Relaxed structures: VNi3

Films of VNi3 were cut with (001) or (100) faces. Each has the bulk's composition, and bare surfaces. Indices refer to the conventional cell of the ordered crystal (Pmmn). On the hexagonal axes of the simpler crystal in which V and Ni aren't told apart, (001) is of the type {10-10} and (100) is of the type {0001}. The in-plane lattice was held at the bulk's, and all atoms relaxed.

VNi3 (Pmmn), relaxed in SOGGA (VASP):
{"group": "Pmmn", "origin": 2, "cell": {"a": 4.039, "b": 4.901, "c": 4.319}, "sites": [["Ni", "2b", 0.25, 0.75, 0.1689], ["Ni", "4e", 0.25, 0.0005, 0.6633], ["V", "2a", 0.25, 0.25, 0.1559]]}

VNi3 (Pmmn), relaxed in LDA (CP2K):
{"group": "Pmmn", "origin": 2, "cell": {"a": 4.007, "b": 4.862, "c": 4.284}, "sites": [["Ni", "2b", 0.25, 0.75, 0.1687], ["Ni", "4e", 0.25, 0.0004, 0.6636], ["V", "2a", 0.25, 0.25, 0.1564]]}

The (001) surface of VNi3 (Pmmn), 8.7 Å film, relaxed in r2SCAN (our DFT code):
16
Lattice="4.0662 0 0 0 4.9236 0 0 0 20.2424" pbc="T T F"
Ni 2.033 1.237 6.565
Ni 2.033 3.687 6.565
Ni 0 2.462 7.161
V 0 0 7.316
V 2.033 2.462 8.588
Ni 2.033 0 8.711
Ni 0 1.226 9.406
Ni 0 3.697 9.406
Ni 2.033 1.235 10.836
Ni 2.033 3.688 10.836
Ni 0 2.462 11.531
V 0 0 11.655
V 2.033 2.462 12.926
Ni 2.033 0 13.081
Ni 0 1.225 13.677
Ni 0 3.699 13.677

The (001) surface of VNi3 (Pmmn), 8.7 Å film, relaxed in PBEsol (our DFT code):
16
Lattice="4.0495 0 0 0 4.913 0 0 0 20.2424" pbc="T T F"
Ni 2.025 1.234 6.578
Ni 2.025 3.679 6.578
Ni 0 2.457 7.171
V 0 0 7.311
V 2.025 2.457 8.601
Ni 2.025 0 8.716
Ni 0 1.223 9.406
Ni 0 3.69 9.406
Ni 2.025 1.233 10.837
Ni 2.025 3.68 10.837
Ni 0 2.457 11.527
V 0 0 11.641
V 2.025 2.457 12.931
Ni 2.025 0 13.072
Ni 0 1.223 13.664
Ni 0 3.69 13.664

The (001) surface of VNi3 (Pmmn), 8.7 Å film, relaxed in SOGGA (VASP):
16
Lattice="4.0394 0 0 0 4.9006 0 0 0 20.2424" pbc="T T F"
Ni 2.02 1.23 6.579
Ni 2.02 3.67 6.579
Ni 0 2.45 7.181
V 0 0 7.32
V 2.02 2.45 8.605
Ni 2.02 0 8.716
Ni 0 1.22 9.41
Ni 0 3.68 9.41
Ni 2.02 1.23 10.832
Ni 2.02 3.671 10.832
Ni 0 2.45 11.526
V 0 0 11.638
V 2.02 2.45 12.923
Ni 2.02 0 13.062
Ni 0 1.22 13.663
Ni 0 3.681 13.663

The (001) surface of VNi3 (Pmmn), 8.7 Å film, relaxed in LDA (CP2K):
16
Lattice="4.0075 0 0 0 4.8616 0 0 0 20.2424" pbc="T T F"
Ni 2.004 1.222 6.622
Ni 2.004 3.639 6.622
Ni 0 2.431 7.198
V 0 0 7.33
V 2.004 2.431 8.627
Ni 2.004 0 8.735
Ni 0 1.211 9.412
Ni 0 3.65 9.412
Ni 2.004 1.219 10.83
Ni 2.004 3.642 10.83
Ni 0 2.431 11.508
V 0 0 11.616
V 2.004 2.431 12.913
Ni 2.004 0 13.044
Ni 0 1.209 13.62
Ni 0 3.653 13.62

The (100) surface of VNi3 (Pmmn), 8.1 Å film, relaxed in SOGGA (VASP):
16
Lattice="4.9006 0 0 0 4.3194 0 0 0 19.0743" pbc="T T F"
Ni 1.259 1.439 6.546
Ni 3.641 1.439 6.546
Ni 2.45 3.62 6.515
V 0 3.666 6.616
Ni 0 0.718 8.538
V 2.45 0.675 8.491
Ni 1.225 2.874 8.535
Ni 3.676 2.874 8.535
Ni 1.225 1.445 10.539
Ni 3.675 1.445 10.539
Ni 2.45 3.602 10.536
V 0 3.644 10.583
V 2.45 0.653 12.459
Ni 1.191 2.88 12.529
Ni 3.709 2.88 12.529
Ni 0 0.699 12.56

The (100) surface of VNi3 (Pmmn), 8.1 Å film, relaxed in LDA (CP2K):
16
Lattice="4.8616 0 0 0 4.2838 0 0 0 19.0743" pbc="T T F"
Ni 2.431 3.587 6.541
Ni 1.25 1.423 6.572
Ni 3.612 1.423 6.572
V 0 3.632 6.631
Ni 0 0.713 8.544
V 2.431 0.672 8.502
Ni 1.215 2.852 8.545
Ni 3.646 2.852 8.545
Ni 1.216 1.432 10.53
Ni 3.646 1.432 10.53
Ni 2.431 3.571 10.53
V 0 3.612 10.572
V 2.431 0.652 12.443
Ni 0 0.697 12.533
Ni 1.181 2.861 12.502
Ni 3.681 2.861 12.502
